Relaxed structures: HgZnSTe

In HgZnSTe, every S atom was replaced by O or Se. Each began in the structure of HgZnSTe, and the atoms and the lattice relaxed within its symmetry.

HgZnSTe (P3m1), unstable to distortion according to a learned potential, relaxed in r2SCAN (VASP):
{"group": "P3m1", "cell": {"a": 4.194, "c": 7.118}, "sites": [["Hg", "1b", "1/3", "2/3", 0.0362], ["S", "1b", "1/3", "2/3", 0.3913], ["Te", "1c", "2/3", "1/3", 0.8467], ["Zn", "1c", "2/3", "1/3", 0.4759]]}

HgZnSTe (P3m1), unstable to distortion according to a learned potential, relaxed in LDA (GPAW):
{"group": "P3m1", "cell": {"a": 4.1, "c": 6.983}, "sites": [["Hg", "1b", "1/3", "2/3", 0.0374], ["S", "1b", "1/3", "2/3", 0.3924], ["Te", "1c", "2/3", "1/3", 0.8454], ["Zn", "1c", "2/3", "1/3", 0.4748]]}

HgZnSTe (P3m1), unstable to distortion according to a learned potential, relaxed in PBE+D3(BJ) (CP2K):
{"group": "P3m1", "cell": {"a": 4.168, "c": 7.157}, "sites": [["Hg", "1b", "1/3", "2/3", 0.0395], ["S", "1b", "1/3", "2/3", 0.3917], ["Te", "1c", "2/3", "1/3", 0.8437], ["Zn", "1c", "2/3", "1/3", 0.4752]]}

HgZnSeTe (P3m1), relaxed in LDA (GPAW):
{"group": "P3m1", "cell": {"a": 4.217, "c": 7.061}, "sites": [["Hg", "1b", "1/3", "2/3", 0.0241], ["Se", "1b", "1/3", "2/3", 0.3921], ["Te", "1c", "2/3", "1/3", 0.8503], ["Zn", "1c", "2/3", "1/3", 0.4835]]}

HgZnSeTe (P3m1), relaxed in PBE+D3(BJ) (CP2K):
{"group": "P3m1", "cell": {"a": 4.292, "c": 7.237}, "sites": [["Hg", "1b", "1/3", "2/3", 0.026], ["Se", "1b", "1/3", "2/3", 0.3912], ["Te", "1c", "2/3", "1/3", 0.8487], ["Zn", "1c", "2/3", "1/3", 0.484]]}

HgZnSeTe (P3m1), held on the lattice of HgZnSTe, relaxed in r2SCAN (VASP):
{"group": "P3m1", "cell": {"a": 4.194, "c": 7.118}, "sites": [["Hg", "1b", "1/3", "2/3", 0.0278], ["Se", "1b", "1/3", "2/3", 0.3919], ["Te", "1c", "2/3", "1/3", 0.8473], ["Zn", "1c", "2/3", "1/3", 0.483]]}

HgZnSeTe (P3m1), held on the lattice of HgZnSTe, relaxed in PBEsol (VASP):
{"group": "P3m1", "cell": {"a": 4.163, "c": 7.061}, "sites": [["Hg", "1b", "1/3", "2/3", 0.0283], ["Se", "1b", "1/3", "2/3", 0.3926], ["Te", "1c", "2/3", "1/3", 0.8473], ["Zn", "1c", "2/3", "1/3", 0.4818]]}

HgZnSeTe (P3m1), held on the lattice of HgZnSTe, relaxed in LDA (GPAW):
{"group": "P3m1", "cell": {"a": 4.1, "c": 6.981}, "sites": [["Hg", "1b", "1/3", "2/3", 0.0287], ["Se", "1b", "1/3", "2/3", 0.393], ["Te", "1c", "2/3", "1/3", 0.846], ["Zn", "1c", "2/3", "1/3", 0.4823]]}

HgZnSeTe (P3m1), held on the lattice of HgZnSTe, relaxed in PBE+D3(BJ) (CP2K):
{"group": "P3m1", "cell": {"a": 4.168, "c": 7.155}, "sites": [["Hg", "1b", "1/3", "2/3", 0.0307], ["Se", "1b", "1/3", "2/3", 0.392], ["Te", "1c", "2/3", "1/3", 0.8445], ["Zn", "1c", "2/3", "1/3", 0.4828]]}
